AgFe3F10 (Cc)

The starting structure is that of NaSb3F10 (P63), with Sb replaced by Fe, and Na replaced by Ag.

VASP relaxed the atoms and the lattice in PBE+U, with PBE PAW potentials (F, Fe_pv, Ag), a 520 eV cutoff, Gaussian smearing of 0.05 eV, U = 5.3 eV on Fe d and 4×4×2 k-points along the computed cell's own vectors. r2SCAN was run once at that geometry, with no U, from the same starting spins. The spins are collinear and spin–orbit coupling is left out, so no moment has an orbital part. An atom's moment is the part within a sphere round it, so the atoms' moments needn't add up to the cell's. In a test, such moments on V to Ni lay typically 0.2 to 0.4 μB from measured ordered moments. In a test, a search of spin orders like the one below ended with antiparallel spins for three in four known antiferromagnets, and with parallel ones for seven in eight ferromagnets.

Computing times, on virtual CPUs of a shared Intel Xeon server
Method | k-points | Work | Runs | Total CPU time
PBE+U (VASP) | 4×4×2 | 1 cell of 28 atoms, relaxed | 7 | 7.9 h
r2SCAN (VASP) | 4×4×2 | 1 cell of 28 atoms, fixed geometry | 1 | 4.9 h
A total includes any relaxation, mostly from another method's geometry, and further runs for band edges, spin states, other properties or references, whose cells and meshes can differ.

A machine-learned potential finds that the relaxed structure, once disturbed, distorts and gains about 62 meV per atom or more. The atoms moved far, or the cell changed much in shape, as it relaxed. So its bonds may not be those of the starting structure. The relaxed crystal lies within 0.1 Å of the higher symmetry P63mc. In a test of crystals so near a higher symmetry, about one in twenty had stopped over 1 meV per atom short of its minimum. The PBE+U formation energy is against the pure elements, each relaxed by the same method but with no U on Fe. It includes the fitted corrections of Wang et al. (2021) that the Materials Project uses: −0.462 eV for each F and −2.256 eV for each Fe. In a test on known compounds, such values lay typically 0.05 eV per atom from measured enthalpies, and over 0.18 in one case of ten. It doesn't show whether the crystal is stable against other compounds.

The crystal is monoclinic (Cc). Its 28-atom cell in extended XYZ format, in Å:
28
Lattice="7.1448 0 -0.0045 -3.5724 6.1876 0.0022 -0.0062 0 9.9632" pbc="T T T"
F 3.578 2.064 2.014
F 0.003 4.123 6.998
F 1.796 3.083 3.169
F -1.78 3.104 8.153
F -0.011 6.176 8.15
F 3.564 0.012 3.166
F -1.78 3.102 3.152
F 1.789 3.086 8.131
F 1.874 1.084 4.934
F 0.001 2.174 9.902
F -1.701 5.104 9.918
F 5.258 1.095 4.908
F 3.576 4.014 4.918
F 1.682 5.093 9.891
F 1.248 0.723 7.606
F -0.003 1.452 2.619
F -2.322 5.464 2.627
F 5.866 0.734 7.57
F 3.566 4.735 7.598
F 2.296 5.453 2.591
Fe 3.573 4.01 3.082
Fe -1.696 5.101 8.082
Fe 1.678 5.094 8.056
Fe 1.88 1.087 3.098
Fe 5.254 1.093 3.073
Fe -0.003 2.178 8.066
Ag 0.007 4.129 1.537
Ag 3.577 2.058 6.516

Spin moments in μB, in the same order of atoms:
PBE+U: 0.04 −0.04 0.00 0.00 0.00 0.00 0.13 −0.13 −0.18 −0.18 0.18 0.18 0.18 −0.18 0.00 0.00 0.00 −0.12 0.00 0.12 4.37 4.36 −4.37 −4.36 4.37 −4.37 −0.01 0.01
r2SCAN: 0.06 −0.06 0.00 0.00 0.00 0.00 0.16 −0.16 −0.22 −0.23 0.22 0.23 0.23 −0.23 −0.01 0.00 0.01 −0.16 0.00 0.16 4.21 4.19 −4.21 −4.19 4.21 −4.21 −0.01 0.01

Property | Method and value
Net spin moment of the 28-atom cell | PBE+U gives 0.00 μB, r2SCAN gives 0.00 μB
Formation energy | PBE+U gives −2.270 eV/atom
Volume | PBE+U gives 15.73 Å³ per atom

In PBE+U the state given has antiparallel spins that cancel, and a gap at the computed k-points. Its spins started with sizes of 5 μB on Fe. The crystal was first relaxed from a start with parallel spins, and two other patterns of signs were then tried at that geometry. The lower lay 32 meV per atom of Fe below the first state, so it was relaxed in its turn and is the one given. The first had parallel spins, with a net moment of 30.00 μB for this cell. An order that wasn't tried may lie lower. The relaxation kept the symmetry of the atoms and their starting spins. Any distortions of under 0.02 Å were then averaged out. The crystal started in the space group P63 and ended in Cc. That change may belong to this one state at 0 K, and need not be seen in a sample.